Crystal record: Sr4Ni7Sn9 (P-4m2)

The starting structure is that of Sr4Au7Sn9 (P-4m2), with Au replaced by Ni.

VASP relaxed the atoms and the lattice in PBE, with PBE PAW potentials (Ni_pv, Sr_sv, Sn_d), a 520 eV cutoff, Gaussian smearing of 0.1 eV and 6×6×1 k-points along the computed cell's own vectors. The spins are collinear and spin–orbit coupling is left out, so no moment has an orbital part. An atom's moment is the part within a sphere round it, so the atoms' moments needn't add up to the cell's.

Computing times, on virtual CPUs of a shared server
Method | k-points | Work | Runs | Total CPU time
PBE (VASP) | 6×6×1 | 1 cell of 20 atoms, relaxed | 5 | 7.4 h
A total includes any relaxation, mostly from another method's geometry, and further runs for band edges, spin states, other properties or references, whose cells and meshes can differ.

A machine-learned potential finds that the relaxed structure, once disturbed, distorts and gains about 9 meV per atom or more. The PBE formation energy is against the pure elements, each relaxed by the same method, and has no fitted corrections. In a test on known compounds, such values lay typically 0.05 eV per atom from measured enthalpies, and over 0.18 in one case of ten. It doesn't show whether the crystal is stable against other compounds.

The crystal is tetragonal, P-4m2 (No. 115), with a = 4.514 Å, c = 21.644 Å. These and the sites are of the conventional cell, and the computed one has 20 atoms.

Element | Site | Position | Spin moment in PBE (μB)
Ni | 2g | 1/2, 0, 0.1987 | 0.00
Ni | 2g | 0, 1/2, 0.3224 | 0.00
Ni | 1c | 1/2, 1/2, 1/2 | 0.00
Ni | 1a | 0, 0, 0 | 0.00
Ni | 1d | 0, 0, 1/2 | 0.00
Sr | 2g | 0, 1/2, 0.1348 | 0.00
Sr | 2g | 1/2, 0, 0.3838 | 0.00
Sn | 2g | 1/2, 0, 0.0816 | 0.00
Sn | 2g | 0, 1/2, 0.4429 | 0.00
Sn | 2f | 1/2, 1/2, 0.2598 | 0.00
Sn | 2e | 0, 0, 0.2595 | 0.00
Sn | 1b | 1/2, 1/2, 0 | 0.00

Property | Method and value
Net spin moment of the 20-atom cell | PBE gives 0.00 μB
Formation energy | PBE gives −0.380 eV/atom
Volume | PBE gives 22.05 Å³ per atom

In PBE the state given has no atom with a moment of 0.1 μB or more, and no gap or one of under 0.1 eV. Its spins started with sizes of 1.5 μB on Ni. The crystal was first relaxed from a start with parallel spins, and two other patterns of signs were then tried at that geometry. Both ended with much the same moments as the first. An order that wasn't tried may lie lower. The relaxation kept the symmetry of the atoms and their starting spins. Any distortions of under 0.02 Å were then averaged out.